Relaxed structures: NiCu3O6

In NiCu3O6, one O atom in 18 (4-fold site) was replaced by H, N or Cl. All runs used one cell of 30 atoms, in which the atoms and the lattice relaxed.

H substituting for O (4-fold site) in NiCu3O6 (Cmmm), 1 in 18, spin-polarized, relaxed in r2SCAN (doubtful):
30
Lattice="-3.6129 -4.762 2.9025 3.6129 -4.762 -2.9025 7.0759 0 2.7356" pbc="T T T"
Ni 7.135 -4.668 -0.167
O 4.677 -6.2 -0.149
O 1.285 -8.29 -0.037
O 2.06 -5.807 -0.03
Ni 0 -4.91 0
Cu 3.577 -4.787 -0.03
O 5.106 -3.749 -0.039
Cu 0 -0.025 0
O 2.594 -3.294 0.089
O 1.364 -1.237 0.062
O 7.054 -6.038 1.195
Cu 5.33 -7.148 1.334
Cu 8.792 -7.123 1.254
O -0.204 -3.607 1.341
Cu 5.441 -2.499 1.333
O 3.538 -8.168 1.368
Cu 1.746 -7.148 1.402
O 7.28 -3.607 1.395
Cu 1.635 -2.499 1.403
H 3.538 -0.864 1.368
Cu -1.717 -7.123 1.482
O 0.022 -6.038 1.54
O 4.482 -3.294 2.646
O 5.712 -1.237 2.674
O 5.79 -8.29 2.772
O 5.016 -5.807 2.765
Cu 3.499 -4.787 2.766
O 1.97 -3.749 2.775
O 2.399 -6.2 2.885
Ni -0.059 -4.668 2.903

H substituting for O (4-fold site) in NiCu3O6 (Cmmm), 1 in 18, spin-polarized, relaxed in PBEsol (doubtful):
30
Lattice="-3.5099 -4.7918 2.9191 3.5099 -4.7918 -2.9191 6.8707 0 2.7469" pbc="T T T"
Ni 6.893 -4.712 -0.166
O 1.287 -8.243 -0.053
O 4.365 -6.39 -0.137
O 1.885 -5.738 -0.09
Cu 0 -9.532 0
Ni 0 -4.985 0
Cu 3.472 -4.827 -0.044
O 5.077 -3.923 -0.023
O 2.645 -3.24 0.09
O 1.4 -1.165 0.086
Cu 8.524 -7.114 1.217
O 6.774 -6.063 1.171
Cu 5.139 -7.194 1.33
O -0.213 -3.683 1.295
Cu 5.293 -2.543 1.347
O 3.435 -8.279 1.373
Cu 1.732 -7.194 1.417
Cu 1.578 -2.543 1.4
H 3.435 -0.87 1.373
Cu -1.653 -7.114 1.53
O 7.084 -3.683 1.451
O 0.097 -6.063 1.576
O 4.226 -3.24 2.657
O 5.471 -1.165 2.66
O 5.583 -8.243 2.8
O 4.985 -5.738 2.837
Cu 3.398 -4.827 2.791
O 1.794 -3.923 2.77
O 2.506 -6.39 2.884
Ni -0.022 -4.712 2.913

N substituting for O (4-fold site) in NiCu3O6 (Cmmm), 1 in 18, spin-polarized, relaxed in r2SCAN (doubtful):
30
Lattice="-3.3542 -4.7713 2.9206 3.3542 -4.7713 -2.9206 6.7897 0 3.0142" pbc="T T T"
O 1.809 -3.962 -0.204
O 2.627 -6.331 0.041
Cu 3.398 -4.732 0.038
Ni 0 -4.584 0
O 4.203 -3.123 0.044
O 1.298 -1.394 0.012
Cu 0 -0.136 0
O 1.336 -8.459 0.088
Ni 6.743 -4.797 0.069
O 4.972 -5.547 0.247
O -0.067 -5.937 1.317
O 3.395 -8.37 1.507
Cu 1.652 -7.068 1.466
Cu 5.137 -7.068 1.548
O 0.189 -3.453 1.531
O 6.601 -3.453 1.483
Cu -1.594 -2.489 1.531
Cu 8.384 -2.489 1.483
Cu 1.822 -2.346 1.495
Cu 4.967 -2.346 1.519
N 3.395 -1.229 1.507
O 6.857 -5.937 1.697
O 1.818 -5.547 2.767
O 5.454 -8.459 2.926
Ni 0.047 -4.797 2.945
O 4.163 -6.331 2.974
Cu 3.391 -4.732 2.976
O 2.587 -3.123 2.97
O 5.491 -1.394 3.003
O 4.981 -3.962 3.218

N substituting for O (4-fold site) in NiCu3O6 (Cmmm), 1 in 18, spin-polarized, relaxed in PBEsol (doubtful):
30
Lattice="-3.3881 -4.7801 2.8929 3.3881 -4.7801 -2.8929 6.8386 0 2.9631" pbc="T T T"
O 1.836 -3.903 -0.187
O 1.342 -8.427 0.043
O 2.531 -6.315 0.047
Cu 3.413 -4.752 0.012
Ni 0 -4.574 0
O 4.264 -3.159 -0.002
O 1.335 -1.369 -0.028
Cu 0 -0.113 0
Ni 6.759 -4.842 0.059
O 4.982 -5.634 0.156
O -0.036 -5.879 1.326
O 6.632 -3.461 1.426
O 3.419 -8.466 1.482
Cu 1.7 -7.114 1.473
Cu 5.139 -7.114 1.49
O 0.207 -3.461 1.538
Cu -1.624 -2.495 1.493
Cu 8.463 -2.495 1.47
Cu 1.825 -2.366 1.472
Cu 5.014 -2.366 1.491
N 3.419 -1.26 1.482
O 6.875 -5.879 1.637
O 1.857 -5.634 2.807
O 5.497 -8.427 2.92
O 4.308 -6.315 2.916
Ni 0.079 -4.842 2.904
Cu 3.426 -4.752 2.951
O 2.575 -3.159 2.965
O 5.503 -1.369 2.991
O 5.003 -3.903 3.15

Cl substituting for O (4-fold site) in NiCu3O6 (Cmmm), 1 in 18, spin-polarized, relaxed in r2SCAN:
30
Lattice="-3.6939 -4.7852 2.9117 3.6939 -4.7852 -2.9117 7.3432 0 2.8619" pbc="T T T"
O 1.326 -8.262 -0.057
O 4.821 -6.182 -0.075
O 2.217 -5.937 -0.077
Cu 3.666 -4.804 -0.087
O 2.442 -3.449 -0.094
O 1.299 -1.259 -0.063
Cu 0 -9.537 0
Ni 0 -4.836 0
O 5.183 -3.715 -0.021
Ni 7.159 -4.641 0.057
O 0.008 -3.56 1.347
O 3.672 -8.238 1.431
Cu 1.896 -7.173 1.437
Cu 5.447 -7.173 1.425
Cu -1.772 -7.111 1.445
Cu 9.115 -7.111 1.416
O 7.161 -5.957 1.371
Cu 1.616 -2.528 1.389
Cl 3.672 -1.361 1.431
O 0.182 -5.957 1.491
O 7.335 -3.56 1.515
Cu 5.728 -2.528 1.473
Ni 0.185 -4.641 2.805
O 6.017 -8.262 2.919
O 2.523 -6.182 2.937
O 5.126 -5.937 2.939
Cu 3.677 -4.804 2.949
O 2.16 -3.715 2.883
O 6.044 -1.259 2.925
O 4.901 -3.449 2.956

Cl substituting for O (4-fold site) in NiCu3O6 (Cmmm), 1 in 18, spin-polarized, relaxed in PBEsol (doubtful):
30
Lattice="-3.6591 -4.7681 2.9115 3.6591 -4.7681 -2.9115 7.2668 0 2.8523" pbc="T T T"
O 4.756 -6.233 -0.052
Cu 3.645 -4.795 -0.053
O 2.499 -3.37 -0.064
Cu 0 -9.491 0
O 1.347 -8.232 -0.035
O 2.146 -5.869 -0.038
Ni 0 -4.822 0
Ni 7.127 -4.635 0.047
O 5.184 -3.74 -0.034
O 1.305 -1.237 -0.036
O -0.043 -3.56 1.335
O 3.633 -8.233 1.426
Cu 1.849 -7.159 1.431
Cu 5.417 -7.159 1.422
Cu -1.752 -7.063 1.444
Cu 9.018 -7.063 1.408
O 7.143 -5.939 1.367
Cu 1.607 -2.516 1.385
Cl 3.633 -1.338 1.426
O 0.124 -5.939 1.485
O 7.31 -3.56 1.517
Cu 5.66 -2.516 1.467
Ni 0.139 -4.635 2.806
O 5.92 -8.232 2.887
O 2.511 -6.233 2.904
O 5.121 -5.869 2.89
Cu 3.622 -4.795 2.905
O 2.082 -3.74 2.886
O 4.768 -3.37 2.916
O 5.962 -1.237 2.888
